Orthorhombic AgInV2O6 from first principles

The starting structure is that of AgNbO3 (Cmcm), with Nb replaced by V, and the Ag on one of its sites replaced by In.

Method
VASP relaxed the atoms and the lattice in PBE+U, with PBE PAW potentials (O, V_pv, Ag, In_d), a 520 eV cutoff, Gaussian smearing of 0.05 eV, U = 3.25 eV on V d and 4×4×3 k-points along the computed cell's own vectors. r2SCAN was run once at that geometry, with no U, from the same starting spins. The spins are collinear and spin–orbit coupling is left out, so no moment has an orbital part. An atom's moment is the part within a sphere round it, so the atoms' moments needn't add up to the cell's. In a test, such moments on V to Ni lay typically 0.2 to 0.4 μB from measured ordered moments. In a test, a search of spin orders like the one below ended with antiparallel spins for three in four known antiferromagnets, and with parallel ones for seven in eight ferromagnets.

Computing times, on virtual CPUs of a shared Intel Xeon server
Method | k-points | Work | Runs | Total CPU time
PBE+U (VASP) | 4×4×3 | 1 cell of 20 atoms, relaxed | 6 | 2 h
r2SCAN (VASP) | 4×4×3 | 1 cell of 20 atoms, fixed geometry | 1 | 48 min
A total includes any relaxation, mostly from another method's geometry, and further runs for band edges, spin states, other properties or references, whose cells and meshes can differ.

The PBE+U formation energy is against the pure elements, each relaxed by the same method but with no U on V. It includes the fitted corrections of Wang et al. (2021) that the Materials Project uses: −0.687 eV for each O and −1.700 eV for each V. In a test on known compounds, such values lay typically 0.05 eV per atom from measured enthalpies, and over 0.18 in one case of ten. It doesn't show whether the crystal is stable against other compounds.

Structure
The crystal is orthorhombic (Cmcm). Its 20-atom cell in POSCAR format:
AgInV2O6
1.0
3.9003 -3.7042 0
3.9003 3.7042 0
0 0 7.7792
O V Ag In
12 4 2 2
Direct
0.6984 0.6984 0
0.6984 0.6984 0.5
0.3016 0.3016 0
0.3016 0.3016 0.5
0.8192 0.1808 0.949
0.1808 0.8192 0.051
0.8192 0.1808 0.551
0.1808 0.8192 0.449
0.4192 0.9721 0.75
0.9721 0.4192 0.25
0.5808 0.0279 0.25
0.0279 0.5808 0.75
0.5 0 0
0 0.5 0
0.5 0 0.5
0 0.5 0.5
0.5124 0.4876 0.75
0.4876 0.5124 0.25
0.0205 0.9795 0.75
0.9795 0.0205 0.25

Spin moments in μB, in the same order of atoms:
PBE+U: −0.07 0.07 −0.07 0.07 −0.02 −0.02 0.02 0.02 0.00 0.00 0.00 0.00 1.05 1.05 −1.05 −1.05 0.00 0.00 0.00 0.00
r2SCAN: −0.10 0.10 −0.10 0.10 −0.02 −0.02 0.02 0.02 0.00 0.00 0.00 0.00 1.05 1.05 −1.05 −1.05 0.00 0.00 0.00 0.00

Results
Property | Method and value
Net spin moment of the 20-atom cell | PBE+U gives 0.00 μB, r2SCAN gives 0.00 μB
Formation energy | PBE+U gives −1.921 eV/atom
Volume | PBE+U gives 11.24 Å³ per atom

In PBE+U the state given has antiparallel spins that cancel, and a gap at the computed k-points. Its spins started with sizes of 3 μB on V. The crystal was first relaxed from a start with parallel spins, and two other patterns of signs were then tried at that geometry. The lower lay 1 meV per atom of V below the first state, so it was relaxed in its turn and is the one given. The first had parallel spins, with a net moment of 4.00 μB for this cell. So small a difference leaves the true order open. The relaxation kept the symmetry of the atoms and their starting spins. Any distortions of under 0.02 Å were then averaged out.